URuAl5 (P4/mmm)

This crystal was derived from UNiGa5 (P4/mmm) by replacing Ni by Ru, then replacing Ga by Al.

Structure relaxed by PBEsol in our DFT code. Also run on that structure: the hybrid HSE06 (our DFT code).

Computing times, on virtual CPUs of a shared AMD EPYC server
Method | k-points | One run
PBEsol (our DFT code) | 8×8×5 | 58 s on 1 CPU
r2SCAN (VASP) | 8×8×5 | not given
HSE06 (our DFT code) | 7×7×4 | 3.1 min on 8 CPUs
HSEsol (our DFT code) | 7×7×4 | 3 min on 8 CPUs
One run is the wall time to compute the 7-atom cell from scratch, at fixed geometry with those k-points, plus any analysis of its bands, orbitals and charges, which differs between methods.

In compounds of U, Np and Pu the orbital moment opposes the spin and is usually the larger, so a spin moment doesn't compare with a measured moment. Several 5f metals to which DFT gives moments, such as δ-Pu and UAl2, really have no magnetic order. Spin-orbit coupling is strong in a 5f shell, and a method leaves it out unless its name or settings say otherwise. PBEsol: Without a Hubbard U, the 5f levels lie too near the Fermi level, and PBEsol's volumes for magnetic 5f compounds are typically 4 to 5% below the measured ones. HSE06: A partly filled 5f shell can settle in one of several states, which need not be the lowest, nor the same in every cell. HSE06 tends to make a metal's bands too wide and its moments too large, so a GGA is often nearer to measurement. Bulk URuAl5 was computed with parallel spins. At its relaxed geometry under PBEsol, the lower of two antiparallel starts ends about 20 meV per magnetic atom lower, so the moment, gap and stability given are not the ground state's.

The crystal is tetragonal (P4/mmm). Its primitive cell in POSCAR format:
URuAl5
1.0
3.0106 0 3.0106
3.0106 0 -3.0106
0 6.8289 0
Ru Al U
1 5 1
Direct
0 0 0.5
0.5 0 0.3033
0 0.5 0.3033
0 0.5 0.6967
0.5 0 0.6967
0.5 0.5 0
0 0 0

Property | Method and value
Formation energy (eV/atom) | PBEsol gives −0.297
Spin moment per atom (μB) | PBEsol gives 0.25, HSE06 gives 0.31
Volume per atom (Å³) | PBEsol gives 17.68
Bulk modulus (GPa) | PBEsol gives 114

It has no band gap in PBEsol, and the states at the Fermi level are mainly U f. It has none in HSE06 or HSEsol either.

At 0 K, PBEsol finds no imaginary vibration at the zone centre.